Relaxed structures: Fe3Ga

In strained Fe3Ga, one Ga atom in 8 was replaced by Al or Sn. All runs used one cell of 32 atoms, in which the atoms and the lattice normal to the strained plane relaxed.

Fe3Ga (P4/mmm), under -0.75% of biaxial strain in the (001) plane, spin-polarized, relaxed in PBEsol:
{"group": "P4/mmm", "cell": {"a": 3.591, "c": 3.608}, "sites": [["Fe", "1c", 0.5, 0.5, 0], ["Fe", "2e", 0, 0.5, 0.5], ["Ga", "1a", 0, 0, 0]]}

Al substituting for Ga in Fe3Ga (P4/mmm), under -0.75% of biaxial strain in the (001) plane, 1 in 8, spin-polarized, relaxed in PBEsol:
{"group": "I4/mmm", "cell": {"a": 10.157, "c": 7.217}, "sites": [["Al", "2a", 0, 0, 0], ["Fe", "8i", 0, 0.25, 0], ["Fe", "8j", 0, 0.2502, 0.5], ["Fe", "16k", 0.1249, 0.3751, 0.25], ["Fe", "16m", 0.125, 0.125, 0.2503], ["Ga", "2b", 0, 0, 0.5], ["Ga", "4c", 0, 0.5, 0], ["Ga", "8h", 0.2497, 0.2497, 0]]}

Sn substituting for Ga in Fe3Ga (P4/mmm), under -0.75% of biaxial strain in the (001) plane, 1 in 8, spin-polarized, relaxed in PBEsol:
{"group": "I4/mmm", "cell": {"a": 10.157, "c": 7.325}, "sites": [["Fe", "8i", 0, 0.2555, 0], ["Fe", "8j", 0, 0.2515, 0.5], ["Fe", "16k", 0.1244, 0.3756, 0.25], ["Fe", "16m", 0.1276, 0.1276, 0.2557], ["Ga", "2b", 0, 0, 0.5], ["Ga", "4c", 0, 0.5, 0], ["Ga", "8h", 0.2485, 0.2485, 0], ["Sn", "2a", 0, 0, 0]]}
